Relaxed structures: Ag2O8IBr

The amount of Cd in Ag2O8IBr was varied, by putting it in place of one Ag atom (site 1 of 2) in cells of 48 and 24 atoms. In each cell the atoms and the lattice relaxed.

Ag2O8IBr (I-4), relaxed in PBEsol:
{"group": "I-4", "cell": {"a": 5.214, "c": 11.929}, "sites": [["Ag", "2b", 0, 0, 0.5], ["Ag", "2d", 0, 0.5, 0.75], ["Br", "2c", 0, 0.5, 0.25], ["I", "2a", 0, 0, 0], ["O", "8g", 0.1429, 0.2593, 0.9202], ["O", "8g", 0.1465, 0.7194, 0.327]]}

Cd substituting for Ag (site 1 of 2) in Ag2O8IBr (I-4), 12.5% Cd, relaxed in PBEsol:
48
Lattice="5.1969 -5.198 0 5.197 5.1981 0 5.197 0.0001 11.9176" pbc="T T T"
Cd 2.598 -2.599 0.002
Ag 2.599 2.599 0
I 5.197 0 0.065
O 1.386 -0.783 0.869
O 9.008 0.783 0.869
O 6.557 -0.767 1.008
O 3.837 0.767 1.008
O 6.287 -3.416 2.015
O 3.997 -1.846 2.04
O 9.303 -1.781 2.015
O 6.397 1.847 2.04
Br 5.158 -2.637 2.95
Br 5.236 2.637 2.95
Ag 2.621 0.026 2.983
Ag 7.773 -0.026 2.983
O 5.922 -1.48 3.847
O 4.472 1.48 3.847
O 9.58 1.425 3.874
O 6.011 3.773 3.874
O 7.045 -3.948 4.968
O 8.546 -1.25 4.968
O 7.032 1.245 5.039
O 8.559 3.953 5.039
I 7.795 -2.599 5.933
Ag 5.197 0 5.959
Ag 10.394 0 5.959
I 7.795 2.599 5.985
O 9.149 -3.362 6.878
O 6.442 -1.835 6.878
O 9.145 1.848 6.949
O 6.446 3.35 6.949
O 8.969 -0.813 8.044
O 11.819 0.814 8.044
O 6.677 0.726 8.071
O 8.914 4.472 8.071
Ag 10.419 -2.621 8.933
Ag 10.368 2.621 8.933
Br 7.833 -0.039 8.968
Br 12.955 0.039 8.968
O 8.548 -3.998 9.878
O 7.042 -1.2 9.878
O 12.174 -1.09 9.903
O 8.613 1.091 9.903
O 11.162 -3.837 10.911
O 9.626 3.837 10.911
O 9.61 -1.387 11.049
O 11.177 1.387 11.049
I 5.197 0 11.851

Cd substituting for Ag (site 1 of 2) in Ag2O8IBr (I-4), 25% Cd, relaxed in PBEsol:
24
Lattice="-2.6213 2.5447 -6.0956 2.6213 -2.5447 -6.0956 -5.1983 -5.0432 0" pbc="T T T"
O -4.082 -3.413 -10.006
O -1.117 -1.63 -10.006
Ag -2.557 -5.009 -9.149
Br -5.195 -2.567 -9.125
Br -0.004 -2.476 -9.125
Ag -2.642 -0.034 -9.149
O -6.05 -3.691 -8.202
O -0.776 -3.629 -8.237
O -4.422 -1.414 -8.237
O 0.852 -1.352 -8.202
O -3.388 -3.782 -6.879
O -1.81 -1.261 -6.879
Cd 0 0 -6.218
I -2.599 -2.522 -5.785
O -6.501 -3.298 -5.299
O 1.302 -1.745 -5.299
O -1.089 -3.422 -5.11
O -4.109 -1.621 -5.11
O -3.715 -4.315 -3.962
O -1.483 -0.728 -3.962
O -4.385 -3.663 -1.068
O -0.813 -1.38 -1.068
I 0 0 -0.189
Ag -2.599 -2.522 -0.03
